Relaxed structures: PdSb2

Films of PdSb2 with (001) faces were cut to different thicknesses. Each has the bulk's composition, and bare surfaces. The in-plane lattice was held at the bulk's, and all atoms relaxed.

The (001) surface of PdSb2 (Pa-3), 6.6 Å film, relaxed in PBE (VASP):
12
Lattice="6.5625 0 0 0 6.5625 0 0 0 17.9485" pbc="T T F"
Sb 5.621 0.95 6.757
Sb 4.223 4.231 6.757
Pd 6.504 3.24 7.602
Pd 3.339 6.521 7.602
Sb 2.41 2.373 7.953
Sb 0.871 5.654 7.953
Sb 5.691 2.373 9.996
Sb 4.152 5.654 9.996
Pd 3.223 3.24 10.346
Pd 0.058 6.521 10.346
Sb 2.34 0.95 11.191
Sb 0.941 4.231 11.191

The (001) surface of PdSb2 (Pa-3), 9.8 Å film, relaxed in PBE (VASP):
18
Lattice="6.5625 0 0 0 6.5625 0 0 0 21.2296" pbc="T T F"
Sb 5.588 1.92 6.69
Sb 4.255 5.201 6.69
Pd 3.377 0.913 7.851
Pd 6.466 4.195 7.851
Sb 0.874 0.082 8.009
Sb 2.408 3.363 8.009
Sb 5.645 2.379 9.761
Sb 4.199 5.66 9.761
Pd 0 0 10.615
Pd 3.281 3.281 10.615
Sb 2.363 0.902 11.468
Sb 0.918 4.184 11.468
Sb 4.155 3.199 13.221
Sb 5.689 6.481 13.221
Pd 0.096 2.368 13.379
Pd 3.185 5.649 13.379
Sb 2.307 1.361 14.539
Sb 0.974 4.643 14.539

The (001) surface of PdSb2 (Pa-3), 13.1 Å film, relaxed in PBE (VASP):
24
Lattice="6.5625 0 0 0 6.5625 0 0 0 24.5106" pbc="T T F"
Sb 5.571 1.23 6.743
Sb 4.273 4.511 6.743
Pd 3.292 0.222 7.644
Pd 6.552 3.503 7.644
Sb 2.463 2.679 8.091
Sb 0.818 5.96 8.091
Sb 5.665 2.12 9.816
Sb 4.178 5.401 9.816
Pd 3.249 3.033 10.653
Pd 0.033 6.315 10.653
Sb 2.476 0.56 11.4
Sb 0.806 3.841 11.4
Sb 5.757 0.56 13.111
Sb 4.087 3.841 13.111
Pd 6.53 3.033 13.857
Pd 3.314 6.315 13.857
Sb 2.384 2.12 14.695
Sb 0.897 5.401 14.695
Sb 5.745 2.679 16.42
Sb 4.099 5.96 16.42
Pd 0.011 0.222 16.866
Pd 3.27 3.503 16.866
Sb 2.29 1.23 17.768
Sb 0.992 4.511 17.768
